Computed properties of NaIn2GaI4 (P2/m)

The starting structure is a calculated one from the Alexandria database (agm004836632).

How was it computed?
Structure relaxed by r2SCAN in our DFT code. Also run on that structure: the hybrid HSE06 (VASP). Relaxed separately: PBEsol (our DFT code) and the machine-learned potential PET-MAD-S 1.6.

Computing times, on virtual CPUs of a shared AMD EPYC server
Method | k-points | One run
r2SCAN (our DFT code) | 3×6×3 | 67 s on 1 CPU
PBEsol (our DFT code) | 3×6×3 | 26 s on 1 CPU
mBJ (VASP) | 3×6×3 | not given
TM (VASP) | 3×6×3 | not given
TPSSh (VASP) | 2×3×2 | not given
HSE06 (VASP) | 2×3×2 | not given
PET-MAD-S 1.6 | n/a | under 1 s on 1 CPU
One run is the wall time to compute the 8-atom cell from scratch, at fixed geometry with those k-points, plus any analysis of its bands, orbitals and charges, which differs between methods.

Spin-orbit coupling is left out of the properties listed below, though the crystal holds I. The formation energy's elemental references include the I2 molecule.

Where are the atoms?
The crystal is monoclinic (P2/m). Its primitive cell in extended XYZ format, in Å:
8
Lattice="-2.6879 0 -7.7722 0 4.735 0 8.3939 0 -0.0168" pbc="T T T"
Na 0 0 0
Ga -1.344 2.367 -3.886
In 4.197 2.367 -0.008
In 2.853 0 -3.895
I 5.78 0 -1.977
I -0.074 0 -5.812
I 1.271 2.367 -1.86
I 4.435 2.367 -5.929

Na has 6 I at 3.27 Å; In has 6 I at 3.46 to 3.50 Å; Ga has 6 I at 3.31 Å.

What does the calculation predict?
Property | r2SCAN | HSE06 | PBEsol | PET-MAD-S 1.6
Band gap (eV) | 1.59 | 1.87 | 1.02 | n/a
Formation energy (eV/atom) | −0.807 | n/a | −0.730 | −0.803
Volume per atom (Å³) | 38.64 | n/a | 36.29 | 38.11
Bulk modulus (GPa) | n/a | n/a | 18 | 16
Harmonic-mean electron mass (m_e) | 0.291 | n/a | 0.248 | n/a
Harmonic-mean hole mass (m_e) | 0.26 | n/a | n/a | n/a

In r2SCAN the valence edge is mainly I p, In s and Ga s; the conduction edge is mainly In p and Ga p.

What is known of its stability?
At 0 K, r2SCAN finds a vibration that is very soft or unstable.